Relaxed structures: LiZnB2

Hydrostatic pressure was applied to LiZnB2. The atoms and the lattice relaxed at each pressure.

LiZnB2 (P-6m2), at 2 GPa, relaxed in PBE (VASP):
{"group": "P-6m2", "cell": {"a": 3.841, "c": 3.203}, "sites": [["B", "1c", "1/3", "2/3", 0], ["B", "1d", "1/3", "2/3", 0.5], ["Li", "1b", 0, 0, 0.5], ["Zn", "1e", "2/3", "1/3", 0]]}

LiZnB2 (P-6m2), at 4 GPa, relaxed in PBE (VASP):
{"group": "P-6m2", "cell": {"a": 3.813, "c": 3.191}, "sites": [["B", "1c", "1/3", "2/3", 0], ["B", "1d", "1/3", "2/3", 0.5], ["Li", "1b", 0, 0, 0.5], ["Zn", "1e", "2/3", "1/3", 0]]}

LiZnB2 (P-6m2), at 6 GPa, relaxed in PBE (VASP):
{"group": "P-6m2", "cell": {"a": 3.788, "c": 3.18}, "sites": [["B", "1c", "1/3", "2/3", 0], ["B", "1d", "1/3", "2/3", 0.5], ["Li", "1b", 0, 0, 0.5], ["Zn", "1e", "2/3", "1/3", 0]]}
